Relaxed structures: MnCo2Al

In MnCo2Al, every Co atom was replaced by Ni, Rh or Ir. Each began in the structure of MnCo2Al, and the atoms and the lattice relaxed within its symmetry.

MnCo2Al (Fm-3m), spin-polarized, relaxed in AM05 (VASP):
{"group": "Fm-3m", "cell": {"a": 5.619}, "sites": [["Al", "4b", 0, 0, 0.5], ["Co", "8c", 0.25, 0.25, 0.25], ["Mn", "4a", 0, 0, 0]]}

MnCo2Al (Fm-3m), spin-polarized, relaxed in vdW-DF2 (VASP):
{"group": "Fm-3m", "cell": {"a": 5.789}, "sites": [["Al", "4b", 0, 0, 0.5], ["Co", "8c", 0.25, 0.25, 0.25], ["Mn", "4a", 0, 0, 0]]}

MnNi2Al (Fm-3m), spin-polarized, relaxed in r2SCAN (our DFT code):
{"group": "Fm-3m", "cell": {"a": 5.767}, "sites": [["Al", "4b", 0, 0, 0.5], ["Mn", "4a", 0, 0, 0], ["Ni", "8c", 0.25, 0.25, 0.25]]}

MnNi2Al (Fm-3m), spin-polarized, relaxed in vdW-DF2 (VASP):
{"group": "Fm-3m", "cell": {"a": 5.892}, "sites": [["Al", "4b", 0, 0, 0.5], ["Mn", "4a", 0, 0, 0], ["Ni", "8c", 0.25, 0.25, 0.25]]}

MnNi2Al (Fm-3m), spin-polarized, relaxed in r2SCAN+rVV10 (our DFT code):
{"group": "Fm-3m", "cell": {"a": 5.75}, "sites": [["Al", "4b", 0, 0, 0.5], ["Mn", "4a", 0, 0, 0], ["Ni", "8c", 0.25, 0.25, 0.25]]}

MnNi2Al (Fm-3m), spin-polarized, relaxed in HISS (our DFT code):
{"group": "Fm-3m", "cell": {"a": 5.841}, "sites": [["Al", "4b", 0, 0, 0.5], ["Mn", "4a", 0, 0, 0], ["Ni", "8c", 0.25, 0.25, 0.25]]}

MnNi2Al (Fm-3m), spin-polarized, relaxed in HSE06 (our DFT code):
{"group": "Fm-3m", "cell": {"a": 5.847}, "sites": [["Al", "4b", 0, 0, 0.5], ["Mn", "4a", 0, 0, 0], ["Ni", "8c", 0.25, 0.25, 0.25]]}

MnRh2Al (Fm-3m), spin-polarized, relaxed in vdW-DF2 (VASP):
{"group": "Fm-3m", "cell": {"a": 6.16}, "sites": [["Al", "4b", 0, 0, 0.5], ["Mn", "4a", 0, 0, 0], ["Rh", "8c", 0.25, 0.25, 0.25]]}

MnRh2Al (Fm-3m), spin-polarized, relaxed in HISS (our DFT code):
{"group": "Fm-3m", "cell": {"a": 6.029}, "sites": [["Al", "4b", 0, 0, 0.5], ["Mn", "4a", 0, 0, 0], ["Rh", "8c", 0.25, 0.25, 0.25]]}

MnIr2Al (Fm-3m), spin-polarized, relaxed in r2SCAN (our DFT code):
{"group": "Fm-3m", "cell": {"a": 6.025}, "sites": [["Al", "4b", 0, 0, 0.5], ["Ir", "8c", 0.25, 0.25, 0.25], ["Mn", "4a", 0, 0, 0]]}

MnIr2Al (Fm-3m), spin-polarized, relaxed in PBEsol (our DFT code):
{"group": "Fm-3m", "cell": {"a": 5.99}, "sites": [["Al", "4b", 0, 0, 0.5], ["Ir", "8c", 0.25, 0.25, 0.25], ["Mn", "4a", 0, 0, 0]]}

MnIr2Al (Fm-3m), spin-polarized, relaxed in AM05 (VASP):
{"group": "Fm-3m", "cell": {"a": 5.983}, "sites": [["Al", "4b", 0, 0, 0.5], ["Ir", "8c", 0.25, 0.25, 0.25], ["Mn", "4a", 0, 0, 0]]}

MnIr2Al (Fm-3m), spin-polarized, relaxed in vdW-DF2 (VASP):
{"group": "Fm-3m", "cell": {"a": 6.189}, "sites": [["Al", "4b", 0, 0, 0.5], ["Ir", "8c", 0.25, 0.25, 0.25], ["Mn", "4a", 0, 0, 0]]}

MnIr2Al (Fm-3m), spin-polarized, relaxed in r2SCAN+rVV10 (our DFT code):
{"group": "Fm-3m", "cell": {"a": 6.008}, "sites": [["Al", "4b", 0, 0, 0.5], ["Ir", "8c", 0.25, 0.25, 0.25], ["Mn", "4a", 0, 0, 0]]}

MnIr2Al (Fm-3m), spin-polarized, relaxed in HISS (our DFT code):
{"group": "Fm-3m", "cell": {"a": 6.033}, "sites": [["Al", "4b", 0, 0, 0.5], ["Ir", "8c", 0.25, 0.25, 0.25], ["Mn", "4a", 0, 0, 0]]}

MnIr2Al (Fm-3m), spin-polarized, relaxed in HSE06 (our DFT code):
{"group": "Fm-3m", "cell": {"a": 6.041}, "sites": [["Al", "4b", 0, 0, 0.5], ["Ir", "8c", 0.25, 0.25, 0.25], ["Mn", "4a", 0, 0, 0]]}

MnIr2Al (Fm-3m), held on the lattice of MnCo2Al, spin-polarized, relaxed in r2SCAN (our DFT code):
{"group": "Fm-3m", "cell": {"a": 5.661}, "sites": [["Al", "4b", 0, 0, 0.5], ["Ir", "8c", 0.25, 0.25, 0.25], ["Mn", "4a", 0, 0, 0]]}

MnIr2Al (Fm-3m), held on the lattice of MnCo2Al, spin-polarized, relaxed in PBEsol (our DFT code):
{"group": "Fm-3m", "cell": {"a": 5.625}, "sites": [["Al", "4b", 0, 0, 0.5], ["Ir", "8c", 0.25, 0.25, 0.25], ["Mn", "4a", 0, 0, 0]]}

MnIr2Al (Fm-3m), held on the lattice of MnCo2Al, spin-polarized, relaxed in vdW-DF2 (VASP):
{"group": "Fm-3m", "cell": {"a": 5.789}, "sites": [["Al", "4b", 0, 0, 0.5], ["Ir", "8c", 0.25, 0.25, 0.25], ["Mn", "4a", 0, 0, 0]]}

MnIr2Al (Fm-3m), held on the lattice of MnCo2Al, spin-polarized, relaxed in r2SCAN+rVV10 (our DFT code):
{"group": "Fm-3m", "cell": {"a": 5.646}, "sites": [["Al", "4b", 0, 0, 0.5], ["Ir", "8c", 0.25, 0.25, 0.25], ["Mn", "4a", 0, 0, 0]]}

MnIr2Al (Fm-3m), held on the lattice of MnCo2Al, spin-polarized, relaxed in HISS (our DFT code):
{"group": "Fm-3m", "cell": {"a": 6.049}, "sites": [["Al", "4b", 0, 0, 0.5], ["Ir", "8c", 0.25, 0.25, 0.25], ["Mn", "4a", 0, 0, 0]]}

MnIr2Al (Fm-3m), held on the lattice of MnCo2Al, spin-polarized, relaxed in HSE06 (our DFT code):
{"group": "Fm-3m", "cell": {"a": 5.992}, "sites": [["Al", "4b", 0, 0, 0.5], ["Ir", "8c", 0.25, 0.25, 0.25], ["Mn", "4a", 0, 0, 0]]}
